Crystal record: In2CrFe3O9 (Ama2)

The starting structure is that of InMnO3 (Cmc21), with Mn replaced by Fe, and the In on one of its sites replaced by Cr.

VASP relaxed the atoms and the lattice in PBE+U, with PBE PAW potentials (O, Cr_pv, Fe_pv, In_d), a 520 eV cutoff, Gaussian smearing of 0.05 eV, U = 3.7 eV on Cr d, U = 5.3 eV on Fe d and 5×5×2 k-points along the computed cell's own vectors. r2SCAN was run once at that geometry, with no U, from the same starting spins. Its potential for Cr has the 3p shell in the core. The spins are collinear and spin–orbit coupling is left out, so no moment has an orbital part. An atom's moment is the part within a sphere round it, so the atoms' moments needn't add up to the cell's. In a test, such moments on V to Ni lay typically 0.2 to 0.4 μB from measured ordered moments. In a test, a search of spin orders like the one below ended with antiparallel spins for three in four known antiferromagnets, and with parallel ones for seven in eight ferromagnets.

Computing times, on virtual CPUs of a shared server
Method | k-points | Work | Runs | Total CPU time
PBE+U (VASP) | 5×5×2 | 1 cell of 30 atoms, relaxed | 6 | 5.2 h
r2SCAN (VASP) | 5×5×2 | 1 cell of 30 atoms, fixed geometry | 1 | 2.7 h
A total includes any relaxation, mostly from another method's geometry, and further runs for band edges, spin states, other properties or references, whose cells and meshes can differ.

The relaxed crystal lies within 0.1 Å of the higher symmetry P63/mcm. In a test of crystals so near a higher symmetry, about one in twenty had stopped over 1 meV per atom short of its minimum. The PBE+U formation energy is against the pure elements, each relaxed by the same method but with no U on Cr or Fe. It includes the fitted corrections of Wang et al. (2021) that the Materials Project uses: −0.687 eV for each O, −1.999 eV for each Cr and −2.256 eV for each Fe. In a test on known compounds, such values lay typically 0.05 eV per atom from measured enthalpies, and over 0.18 in one case of ten. It doesn't show whether the crystal is stable against other compounds.

The crystal is orthorhombic (Ama2). Its 30-atom cell in fractional coordinates:
a, b, c = 5.776, 5.772, 12.224 Å; α, β, γ = 90°, 90°, 60.03°
O 0.4979 0.4999 0.5072
O 0.4979 0.5023 0.0072
O 0.8356 0.8313 0.5072
O 0.1672 0.1681 0.5072
O 0.1672 0.1647 0.0072
O 0.8356 0.8331 0.0072
O 0.8137 0.1863 0.3409
O 0.1851 0.4997 0.3404
O 0.5002 0.8136 0.3408
O 0.1851 0.8152 0.8404
O 0.8137 0.5 0.8409
O 0.5002 0.1862 0.8408
O 0.1851 0.8152 0.1741
O 0.8137 0.5 0.1736
O 0.5002 0.1862 0.1737
O 0.8137 0.1863 0.6736
O 0.1851 0.4997 0.6741
O 0.5002 0.8136 0.6737
Cr 0.4999 0.5 0.2572
Cr 0.4999 0.5 0.7572
Fe 0.171 0.4999 0.5072
Fe 0.5006 0.8292 0.5072
Fe 0.171 0.8291 0.0072
Fe 0.8299 0.1705 0.5072
Fe 0.8299 0.4996 0.0072
Fe 0.5006 0.1702 0.0072
In 0.8334 0.8333 0.2572
In 0.1664 0.1668 0.2572
In 0.1664 0.1668 0.7572
In 0.8334 0.8333 0.7572

Spin moments in μB, in the same order of atoms:
PBE+U: 0.09 0.09 0.09 0.09 0.09 0.09 0.11 −0.04 0.11 −0.04 0.11 0.11 −0.04 0.11 0.11 0.11 −0.04 0.11 −2.98 −2.98 −4.18 4.25 −4.18 4.25 4.25 4.25 −0.01 −0.01 −0.01 −0.01
r2SCAN: 0.12 0.12 0.12 0.12 0.12 0.12 0.12 −0.05 0.12 −0.05 0.12 0.12 −0.05 0.12 0.12 0.12 −0.05 0.12 −2.92 −2.92 −3.91 4.03 −3.91 4.03 4.03 4.03 −0.02 −0.02 −0.02 −0.02

Net spin moment of the 30-atom cell: PBE+U gives 4.00 μB, r2SCAN gives 4.00 μB
Formation energy: PBE+U gives −1.883 eV/atom
Volume: PBE+U gives 11.77 Å³ per atom

In PBE+U the state given has antiparallel spins that don't cancel, and a gap at the computed k-points. Its spins started with sizes of 4 μB on Cr and 5 μB on Fe. The crystal was first relaxed from a start with parallel spins, and two other patterns of signs were then tried at that geometry. The lower lay 132 meV per atom of Cr or Fe below the first state, so it was relaxed in its turn and is the one given. The first had parallel spins, with a net moment of 36.00 μB for this cell. An order that wasn't tried may lie lower. The relaxation kept the symmetry of the atoms and their starting spins. Any distortions of under 0.02 Å were then averaged out. The crystal started in the space group Cmc21 and ended in Ama2. That change may belong to this one state at 0 K, and need not be seen in a sample.